Hexagonal CuSiN2 from first principles

This crystal was modelled from HgSiN2 (P-6m2; itself made from BN by substitution) by replacing Hg by Cu.

PBE+D3(BJ): plane-wave DFT (GPAW), gave the structure
r2SCAN+D3(BJ): meta-GGA DFT (VASP), at the PBE+D3(BJ) geometry

Computing times, on virtual CPUs of a shared server
Method | k-points | One run
PBE+D3(BJ) (GPAW) | 13×13×7 | 2.1 min on 2 CPUs
r2SCAN+D3(BJ) (VASP) | 13×13×7 | not given
One run is the wall time to compute the 4-atom cell from scratch, at fixed geometry with those k-points, plus any analysis of its bands, orbitals and charges, which differs between methods.

A machine-learned potential finds that this structure, once disturbed, distorts and gains at least 639 meV per atom. The density of states is a broadened average over interpolated bands, and can be 20% or more from the value at the Fermi level itself. The Fermi velocity is from interpolated bands, which at times puts it 10 to 20% too low.

data_CuSiN2
_symmetry_space_group_name_H-M 'P-6m2'
_symmetry_Int_Tables_number 187
_cell_length_a 3.095
_cell_length_b 3.095
_cell_length_c 5.192
_cell_angle_alpha 90
_cell_angle_beta 90
_cell_angle_gamma 120
loop_
_atom_site_label
_atom_site_fract_x
_atom_site_fract_y
_atom_site_fract_z
N1 0.6667 0.3333 0
N2 0.3333 0.6667 0.5
Si1 0 0 0.5
Cu1 0 0 0

Property | PBE+D3(BJ) | r2SCAN+D3(BJ)
Formation energy (eV/atom) | 0.482 | n/a
Volume per atom (Å³) | 10.77 | n/a
Density of states at E_F (states/eV per atom) | 0.27 | 0.24
Mean Fermi velocity (10⁵ m/s) | 5.6 | 6.1

It has no band gap in PBE+D3(BJ), and the states at the Fermi level are mainly Cu d and N p. In VASP, PBE+D3(BJ) gives a formation energy of 0.404 eV/atom. Local-orbital LDA in the program SIESTA disagrees on the formation energy, giving −0.015 eV/atom.

At 0 K, local-orbital LDA in the program SIESTA finds it unstable, with imaginary vibration at the zone centre (down to 239i cm⁻¹). In PBE+D3(BJ) it is unstable against its elements.